Relaxed structures: LaIrGe3

In LaIrGe3, every La atom was replaced by Nd or Eu. Each began in the structure of LaIrGe3, and the atoms and the lattice relaxed within its symmetry.

EuIrGe3 (I4mm), spin-polarized, relaxed in PBEsol (VASP):
{"group": "I4mm", "cell": {"a": 4.388, "c": 10.002}, "sites": [["Eu", "2a", 0, 0, 0.4173], ["Ge", "2a", 0, 0, 0.0006], ["Ge", "4b", 0, 0.5, 0.1578], ["Ir", "2a", 0, 0, 0.7635]]}
